Relaxed structures: Zn2SeTe

In Zn2SeTe at 8 GPa, every Zn atom was replaced by Cd, Hg or Pb. Each began in the structure of Zn2SeTe, and the atoms and the lattice relaxed at 8 GPa within its symmetry.

Cd2SeTe (P3m1), at 8 GPa, relaxed in PBEsol (VASP):
{"group": "P3m1", "cell": {"a": 4.249, "c": 7.008}, "sites": [["Cd", "1a", 0, 0, 0.5193], ["Cd", "1c", "2/3", "1/3", 0.9839], ["Se", "1a", 0, 0, 0.8803], ["Te", "1c", "2/3", "1/3", 0.3684]]}

Hg2SeTe (P3m1), at 8 GPa, relaxed in PBEsol (VASP):
{"group": "P3m1", "cell": {"a": 4.278, "c": 7.067}, "sites": [["Hg", "1a", 0, 0, 0.5179], ["Hg", "1c", "2/3", "1/3", 0.9863], ["Se", "1a", 0, 0, 0.8787], ["Te", "1c", "2/3", "1/3", 0.369]]}

Pb2SeTe (P-6m2), at 8 GPa, relaxed in PBEsol (VASP):
{"group": "P-6m2", "cell": {"a": 5.013, "c": 6.031}, "sites": [["Pb", "1a", 0, 0, 0], ["Pb", "1f", "2/3", "1/3", 0.5], ["Se", "1b", 0, 0, 0.5], ["Te", "1e", "2/3", "1/3", 0]]}
